Relaxed structures: AlAs

One point defect at a time was put into AlAs: As-on-Al antisite; Li interstitial. The perfect cell has 54 atoms. Its lattice was held, and the atoms relaxed.

A neutral As-on-Al antisite in AlAs (F-43m), 54-atom cell, relaxed in r2SCAN (VASP):
{"group": "F-43m", "cell": {"a": 17.032}, "sites": [["Al", "16e", 0.1666, 0.1666, 0.3334], ["Al", "16e", 0.1667, 0.1667, 0.6667], ["Al", "24f", 0, 0, 0.3334], ["Al", "48h", 0.0005, 0.1675, 0.8325], ["As", "4a", 0, 0, 0], ["As", "4d", 0.25, 0.25, 0.75], ["As", "16e", 0.0833, 0.0833, 0.4167], ["As", "16e", 0.0879, 0.0879, 0.0879], ["As", "24g", 0.0834, 0.25, 0.25], ["As", "48h", 0.0834, 0.0834, 0.7499]]}

A neutral Li interstitial in AlAs (F-43m), 54-atom cell, relaxed in r2SCAN (VASP):
{"group": "F-43m", "cell": {"a": 17.032}, "sites": [["Al", "4b", 0, 0, 0.5], ["Al", "16e", 0.1668, 0.1668, 0.1668], ["Al", "16e", 0.1682, 0.1682, 0.8318], ["Al", "24f", 0, 0, 0.1702], ["Al", "48h", 0.0001, 0.1664, 0.6664], ["As", "4c", 0.25, 0.25, 0.25], ["As", "16e", 0.0832, 0.0832, 0.5832], ["As", "16e", 0.0841, 0.0841, 0.9159], ["As", "24g", 0.0828, 0.25, 0.75], ["As", "48h", 0.0838, 0.0838, 0.2505], ["Li", "4a", 0, 0, 0]]}

A neutral Li interstitial in AlAs (F-43m), 54-atom cell, relaxed in PBE (GPAW):
{"group": "F-43m", "cell": {"a": 17.208}, "sites": [["Al", "4b", 0, 0, 0.5], ["Al", "16e", 0.1668, 0.1668, 0.1668], ["Al", "16e", 0.1683, 0.1683, 0.8317], ["Al", "24f", 0, 0, 0.17], ["Al", "48h", 0.0001, 0.1663, 0.6663], ["As", "4c", 0.25, 0.25, 0.25], ["As", "16e", 0.0832, 0.0832, 0.5832], ["As", "16e", 0.0843, 0.0843, 0.9157], ["As", "24g", 0.0827, 0.25, 0.75], ["As", "48h", 0.0838, 0.0838, 0.2505], ["Li", "4a", 0, 0, 0]]}
